Relaxed structures: In2Ga2N3As

A uniaxial stress strained In2Ga2N3As along [0001]. Positive strain is tensile. Indices refer to the conventional cell of the ordered crystal (P3m1). The atoms and the rest of the lattice relaxed, so that the only stress is the imposed one.

In2Ga2N3As (P3m1), relaxed in r2SCAN (VASP):
{"group": "P3m1", "cell": {"a": 3.568, "c": 11.701}, "sites": [["As", "1b", "1/3", "2/3", 0.3077], ["Ga", "1c", "2/3", "1/3", 0.2136], ["Ga", "1c", "2/3", "1/3", 0.7568], ["In", "1b", "1/3", "2/3", 0.5335], ["In", "1b", "1/3", "2/3", 0.9878], ["N", "1b", "1/3", "2/3", 0.8012], ["N", "1c", "2/3", "1/3", 0.048], ["N", "1c", "2/3", "1/3", 0.5913]]}

In2Ga2N3As (P3m1), -1.6% uniaxial strain along [0001], relaxed in r2SCAN (VASP):
{"group": "P3m1", "cell": {"a": 3.584, "c": 11.513}, "sites": [["As", "1b", "1/3", "2/3", 0.3074], ["Ga", "1c", "2/3", "1/3", 0.2145], ["Ga", "1c", "2/3", "1/3", 0.7575], ["In", "1b", "1/3", "2/3", 0.5349], ["In", "1b", "1/3", "2/3", 0.9887], ["N", "1b", "1/3", "2/3", 0.8001], ["N", "1c", "2/3", "1/3", 0.0467], ["N", "1c", "2/3", "1/3", 0.5903]]}

In2Ga2N3As (P3m1), -1.6% uniaxial strain along [0001], relaxed in PBEsol (VASP):
{"group": "P3m1", "cell": {"a": 3.564, "c": 11.553}, "sites": [["As", "1b", "1/3", "2/3", 0.3087], ["Ga", "1c", "2/3", "1/3", 0.2128], ["Ga", "1c", "2/3", "1/3", 0.7578], ["In", "1b", "1/3", "2/3", 0.5353], ["In", "1b", "1/3", "2/3", 0.9876], ["N", "1b", "1/3", "2/3", 0.8002], ["N", "1c", "2/3", "1/3", 0.0466], ["N", "1c", "2/3", "1/3", 0.591]]}

In2Ga2N3As (P3m1), -0.8% uniaxial strain along [0001], relaxed in r2SCAN (VASP):
{"group": "P3m1", "cell": {"a": 3.576, "c": 11.607}, "sites": [["As", "1b", "1/3", "2/3", 0.3075], ["Ga", "1c", "2/3", "1/3", 0.2141], ["Ga", "1c", "2/3", "1/3", 0.7571], ["In", "1b", "1/3", "2/3", 0.5342], ["In", "1b", "1/3", "2/3", 0.9882], ["N", "1b", "1/3", "2/3", 0.8007], ["N", "1c", "2/3", "1/3", 0.0474], ["N", "1c", "2/3", "1/3", 0.5908]]}

In2Ga2N3As (P3m1), -0.8% uniaxial strain along [0001], relaxed in PBEsol (VASP):
{"group": "P3m1", "cell": {"a": 3.556, "c": 11.647}, "sites": [["As", "1b", "1/3", "2/3", 0.309], ["Ga", "1c", "2/3", "1/3", 0.2122], ["Ga", "1c", "2/3", "1/3", 0.7575], ["In", "1b", "1/3", "2/3", 0.5349], ["In", "1b", "1/3", "2/3", 0.987], ["N", "1b", "1/3", "2/3", 0.8006], ["N", "1c", "2/3", "1/3", 0.0473], ["N", "1c", "2/3", "1/3", 0.5916]]}

In2Ga2N3As (P3m1), +0.8% uniaxial strain along [0001], relaxed in r2SCAN (VASP):
{"group": "P3m1", "cell": {"a": 3.56, "c": 11.794}, "sites": [["As", "1b", "1/3", "2/3", 0.3077], ["Ga", "1c", "2/3", "1/3", 0.213], ["Ga", "1c", "2/3", "1/3", 0.7567], ["In", "1b", "1/3", "2/3", 0.5332], ["In", "1b", "1/3", "2/3", 0.9874], ["N", "1b", "1/3", "2/3", 0.8017], ["N", "1c", "2/3", "1/3", 0.0485], ["N", "1c", "2/3", "1/3", 0.5919]]}

In2Ga2N3As (P3m1), +0.8% uniaxial strain along [0001], relaxed in PBEsol (VASP):
{"group": "P3m1", "cell": {"a": 3.539, "c": 11.835}, "sites": [["As", "1b", "1/3", "2/3", 0.3093], ["Ga", "1c", "2/3", "1/3", 0.2108], ["Ga", "1c", "2/3", "1/3", 0.757], ["In", "1b", "1/3", "2/3", 0.5343], ["In", "1b", "1/3", "2/3", 0.9859], ["N", "1b", "1/3", "2/3", 0.8016], ["N", "1c", "2/3", "1/3", 0.0483], ["N", "1c", "2/3", "1/3", 0.5927]]}

In2Ga2N3As (P3m1), +1.6% uniaxial strain along [0001], relaxed in r2SCAN (VASP):
{"group": "P3m1", "cell": {"a": 3.553, "c": 11.887}, "sites": [["As", "1b", "1/3", "2/3", 0.3079], ["Ga", "1c", "2/3", "1/3", 0.2123], ["Ga", "1c", "2/3", "1/3", 0.7564], ["In", "1b", "1/3", "2/3", 0.533], ["In", "1b", "1/3", "2/3", 0.9869], ["N", "1b", "1/3", "2/3", 0.8021], ["N", "1c", "2/3", "1/3", 0.049], ["N", "1c", "2/3", "1/3", 0.5924]]}

In2Ga2N3As (P3m1), +1.6% uniaxial strain along [0001], relaxed in PBEsol (VASP):
{"group": "P3m1", "cell": {"a": 3.532, "c": 11.928}, "sites": [["As", "1b", "1/3", "2/3", 0.3094], ["Ga", "1c", "2/3", "1/3", 0.2101], ["Ga", "1c", "2/3", "1/3", 0.7568], ["In", "1b", "1/3", "2/3", 0.5341], ["In", "1b", "1/3", "2/3", 0.9855], ["N", "1b", "1/3", "2/3", 0.802], ["N", "1c", "2/3", "1/3", 0.0487], ["N", "1c", "2/3", "1/3", 0.5933]]}

In2Ga2N3As (P3m1), +1.6% uniaxial strain along [0001], other dimensions held, relaxed in r2SCAN (VASP):
{"group": "P3m1", "cell": {"a": 3.568, "c": 11.887}, "sites": [["As", "1b", "1/3", "2/3", 0.3075], ["Ga", "1c", "2/3", "1/3", 0.2125], ["Ga", "1c", "2/3", "1/3", 0.7564], ["In", "1b", "1/3", "2/3", 0.5333], ["In", "1b", "1/3", "2/3", 0.9871], ["N", "1b", "1/3", "2/3", 0.8021], ["N", "1c", "2/3", "1/3", 0.0488], ["N", "1c", "2/3", "1/3", 0.5923]]}

In2Ga2N3As (P3m1), +1.6% uniaxial strain along [0001], other dimensions held, relaxed in PBEsol (VASP):
{"group": "P3m1", "cell": {"a": 3.547, "c": 11.928}, "sites": [["As", "1b", "1/3", "2/3", 0.309], ["Ga", "1c", "2/3", "1/3", 0.2103], ["Ga", "1c", "2/3", "1/3", 0.7569], ["In", "1b", "1/3", "2/3", 0.5345], ["In", "1b", "1/3", "2/3", 0.9857], ["N", "1b", "1/3", "2/3", 0.802], ["N", "1c", "2/3", "1/3", 0.0485], ["N", "1c", "2/3", "1/3", 0.5931]]}
